Magnetic moments of RbNa2NiF5 (P4/mbm)

The starting structure is that of CsK2PdF5 (P4/mbm), with Pd replaced by Ni, Cs replaced by Rb, and K replaced by Na.

Method
VASP relaxed the atoms and the lattice in PBE+U, with PBE PAW potentials (F, Na_pv, Ni_pv, Rb_sv), a 520 eV cutoff, Gaussian smearing of 0.05 eV, U = 6.2 eV on Ni d and 4×4×4 k-points along the computed cell's own vectors. r2SCAN was run once at that geometry, with no U, from the same starting spins. The spins are collinear and spin–orbit coupling is left out, so no moment has an orbital part. An atom's moment is the part within a sphere round it, so the atoms' moments needn't add up to the cell's. In a test, such moments on V to Ni lay typically 0.2 to 0.4 μB from measured ordered moments. In a test, a search of spin orders like the one below ended with antiparallel spins for three in four known antiferromagnets, and with parallel ones for seven in eight ferromagnets.

Computing times, on virtual CPUs of a shared Intel Xeon server
Method | k-points | Work | Runs | Total CPU time
PBE+U (VASP) | 4×4×4 | 1 cell of 18 atoms, relaxed | 3 | 78 min
r2SCAN (VASP) | 4×4×4 | 1 cell of 18 atoms, fixed geometry | 1 | 2.2 h
A total includes any relaxation, mostly from another method's geometry, and further runs for band edges, spin states, other properties or references, whose cells and meshes can differ.

A machine-learned potential finds that the relaxed structure, once disturbed, distorts and gains about 6 meV per atom or more. The PBE+U formation energy is against the pure elements, each relaxed by the same method but with no U on Ni. It includes the fitted corrections of Wang et al. (2021) that the Materials Project uses: −0.462 eV for each F and −2.541 eV for each Ni. In a test on known compounds, such values lay typically 0.05 eV per atom from measured enthalpies, and over 0.18 in one case of ten. It doesn't show whether the crystal is stable against other compounds.

Structure
The crystal is tetragonal (P4/mbm). Its 18-atom cell in extended XYZ format, in Å:
18
Lattice="6.7794 0 0 0 6.7794 0 0 0 5.9118" pbc="T T T"
F 2.46 5.85 4.556
F 4.32 0.93 4.556
F 0.93 2.46 4.556
F 5.85 4.32 4.556
F 2.46 5.85 1.356
F 5.85 4.32 1.356
F 0.93 2.46 1.356
F 4.32 0.93 1.356
F 0 0 2.956
F 3.39 3.39 2.956
Na 5.509 2.119 2.956
Na 2.119 1.27 2.956
Na 1.27 4.66 2.956
Na 4.66 5.509 2.956
Ni 3.39 0 0
Ni 0 3.39 0
Rb 3.39 3.39 0
Rb 0 0 0

Spin moments in μB, in the same order of atoms:
PBE+U: 0.06 0.06 0.06 0.06 0.06 0.06 0.06 0.06 0.00 0.00 0.00 0.00 0.00 0.00 1.78 1.78 0.00 0.00
r2SCAN: 0.04 0.04 0.04 0.04 0.04 0.04 0.04 0.04 0.00 0.00 0.00 0.00 0.00 0.00 1.72 1.72 0.00 0.00

Results
Property | Method and value
Net spin moment of the 18-atom cell | PBE+U gives 4.00 μB, r2SCAN gives 4.00 μB
Formation energy | PBE+U gives −2.563 eV/atom
Volume | PBE+U gives 15.09 Å³ per atom

In PBE+U the state given has parallel spins, and a gap at the computed k-points. Its spins started with sizes of 3 μB on Ni. The crystal was first relaxed from a start with parallel spins, and one other pattern of signs was then tried at that geometry. The first state is the one given. The other had antiparallel spins that cancel, and lay within 1 meV per atom of Ni of it, above or below. So small a difference leaves the true order open. The relaxation kept the symmetry of the atoms and their starting spins. Any distortions of under 0.02 Å were then averaged out.